KRbAl2Ge2O8 (P3)

KRbAl2Ge2O8 was built from RbAlGeO4 (P63; itself made from KAlSiO4 by substitution) by replacing 50% of the Rb by K in an ordered pattern.

How was it computed?
We optimised the atoms and lattice with plane-wave PBE in VASP, keeping the symmetry. We then ran the hybrid HSE06@PBE (GPAW) on the result. For comparison we relaxed it with the machine-learned potential MACE-MPA-0.

Computing times, on virtual CPUs of a shared server
Method | k-points | One run
PBE (VASP) | 6×6×3 | not given
rSCAN (GPAW) | 6×6×3 | 8.1 min on 8 CPUs
HSE06@PBE (GPAW) | 3×3×2 | 2.4 min on 4 CPUs
MACE-MPA-0 | n/a | under 1 s on 1 CPU
One run is the wall time to compute the 14-atom cell from scratch, at fixed geometry with those k-points, plus any analysis of its bands, orbitals and charges, which differs between methods.

What does the calculation predict?
Band gap (eV): PBE gives 3.73, HSE06@PBE gives 5.49
Formation energy (eV/atom): PBE gives −2.273, MACE-MPA-0 gives −2.424
Volume per atom (Å³): PBE gives 16.32, MACE-MPA-0 gives 16.42
Mean static permittivity: PBE gives 8.4
Harmonic-mean electron mass (m_e): PBE gives 0.454

In PBE the gap is indirect; the valence edge is mainly O p; the conduction edge is mainly O s and Ge s.

What is known of its stability?
At 0 K, PBE finds it unstable against strain.

Where are the atoms?
data_KRbAl2Ge2O8
_symmetry_space_group_name_H-M 'P3'
_symmetry_Int_Tables_number 143
_cell_length_a 5.367
_cell_length_b 5.367
_cell_length_c 9.16
_cell_angle_alpha 90
_cell_angle_beta 90
_cell_angle_gamma 120
loop_
_atom_site_label
_atom_site_fract_x
_atom_site_fract_y
_atom_site_fract_z
O1 0.0003 0.6224 0.9903
O2 0.0007 0.3779 0.4928
O3 0.6667 0.3333 0.7418
O4 0.3333 0.6667 0.242
Al1 0.3333 0.6667 0.05
Al2 0.6667 0.3333 0.5509
Ge1 0.6667 0.3333 0.9331
Ge2 0.3333 0.6667 0.4343
K1 0 0 0.7395
Rb1 0 0 0.24